Relaxed structures: Pt3PdS8

In Pt3PdS8, every S atom was replaced by Se or Te. Each began in the structure of Pt3PdS8, and the atoms and the lattice relaxed within its symmetry.

Pt3PdS8 (R-3m), relaxed in BEEF-vdW (VASP):
{"group": "R-3m", "cell": {"a": 7.143, "c": 17.845}, "sites": [["Pd", "3a", 0, 0, 0], ["Pt", "9e", 0, 0.5, 0], ["S", "6c", 0, 0, 0.2632], ["S", "18h", 0.0015, 0.5007, 0.2631]]}

Pt3PdSe8 (R-3m), relaxed in BEEF-vdW (VASP):
{"group": "R-3m", "cell": {"a": 7.518, "c": 18.619}, "sites": [["Pd", "3a", 0, 0, 0], ["Pt", "9e", 0, 0.5, 0], ["Se", "6c", 0, 0, 0.2617], ["Se", "18h", 0.0015, 0.5007, 0.2616]]}

Pt3PdTe8 (R-3m), relaxed in BEEF-vdW (VASP):
{"group": "R-3m", "cell": {"a": 8.093, "c": 18.341}, "sites": [["Pd", "3a", 0, 0, 0], ["Pt", "9e", 0, 0.5, 0], ["Te", "6c", 0, 0, 0.2568], ["Te", "18h", 0.0027, 0.5014, 0.2561]]}

Pt3PdSe8 (R-3m), held on the lattice of Pt3PdS8, relaxed in r2SCAN+D3(BJ) (VASP):
{"group": "R-3m", "cell": {"a": 7.044, "c": 16.43}, "sites": [["Pd", "3a", 0, 0, 0], ["Pt", "9e", 0, 0.5, 0], ["Se", "6c", 0, 0, 0.2483], ["Se", "18h", 0.001, 0.5005, 0.2477]]}

Pt3PdSe8 (R-3m), held on the lattice of Pt3PdS8, relaxed in rev-vdW-DF2 (VASP):
{"group": "R-3m", "cell": {"a": 7.088, "c": 16.386}, "sites": [["Pd", "3a", 0, 0, 0], ["Pt", "9e", 0, 0.5, 0], ["Se", "6c", 0, 0, 0.2468], ["Se", "18h", 0.0011, 0.5006, 0.2461]]}

Pt3PdSe8 (R-3m), held on the lattice of Pt3PdS8, relaxed in BEEF-vdW (VASP):
{"group": "R-3m", "cell": {"a": 7.143, "c": 17.848}, "sites": [["Pd", "3a", 0, 0, 0], ["Pt", "9e", 0, 0.5, 0], ["Se", "6c", 0, 0, 0.2532], ["Se", "18h", 0.0009, 0.5005, 0.2527]]}
